Monoclinic ZrSi5C3Ge3 from first principles

ZrSi5C3Ge3 was modelled from SnSi5C3Ge3 (Pm; itself made from SiC by substitution) by replacing Sn by Hf, then replacing Hf by Zr.

VASP relaxed the cell in PBEsol, with PBE PAW potentials (C, Si, Ge_d, Zr_sv), a 520 eV cutoff, Gaussian smearing of 0.1 eV. A copy was also relaxed with the machine-learned potential PET-OMat-S.

Computing times, on virtual CPUs of a shared server
Method | k-points | One run
PBEsol (VASP) | 5×11×4 | 3.9 min on 2 CPUs
PET-OMat-S | n/a | under 1 s on 1 CPU
One run is the wall time to compute the 12-atom cell from scratch, at fixed geometry with those k-points, plus any analysis of its bands, orbitals and charges, which differs between methods.

A machine-learned potential finds that this structure, once disturbed, distorts and gains at least 45 meV per atom. The density of states is a broadened average over interpolated bands, and can be 20% or more from the value at the Fermi level itself. The formation energy's elemental references include diamond-cubic C. The k-mesh alone can make changes of about 3% in the density of states, so its trend here is hardly resolved.

data_ZrSi5C3Ge3
_symmetry_space_group_name_H-M 'Pm'
_symmetry_Int_Tables_number 6
_cell_length_a 7.491
_cell_length_b 3.019
_cell_length_c 8.401
_cell_angle_alpha 90
_cell_angle_beta 105.29
_cell_angle_gamma 90
loop_
_atom_site_label
_atom_site_fract_x
_atom_site_fract_y
_atom_site_fract_z
C1 0.0452 0 0.9485
C2 0.2595 0 0.3669
C3 0.1876 0.5 0.6732
Si1 0.0815 0 0.7363
Si2 0.5206 0 0.3902
Si3 0.2376 0 0.1368
Si4 0.1664 0.5 0.4476
Si5 0.8952 0.5 0.9699
Ge1 0.7358 0 0.6546
Ge2 0.5071 0.5 0.1278
Ge3 0.8592 0.5 0.2507
Zr1 0.5042 0.5 0.7975

At 0 K, PET-OMat-S finds it unstable, with imaginary vibration at the zone centre (down to 47i cm⁻¹). In PBEsol it is unstable against its elements.

Method | Formation energy (eV/atom) | Volume per atom (Å³) | Density of states within 0.4 eV of E_F (states/eV per atom)
PBEsol | 0.185 | 15.27 | 0.31
PET-OMat-S | 0.220 | 15.69 | n/a

It has no band gap in PBEsol. The tight-binding model GFN1-xTB has no result, as it failed a test of convergence.